Relaxed structures: Mn6Cu2CO

In Mn6Cu2CO, every Mn atom was replaced by V or Zn. Each began in the structure of Mn6Cu2CO, and the atoms and the lattice relaxed within its symmetry.

Zn6Cu2CO (P4/mmm), held on the lattice of Mn6Cu2CO, relaxed in PBE (GPAW):
{"group": "P4/mmm", "cell": {"a": 3.923, "c": 7.86}, "sites": [["C", "1d", 0.5, 0.5, 0.5], ["Cu", "2g", 0, 0, 0.2295], ["O", "1c", 0.5, 0.5, 0], ["Zn", "2e", 0, 0.5, 0.5], ["Zn", "2f", 0, 0.5, 0], ["Zn", "2h", 0.5, 0.5, 0.2524]]}
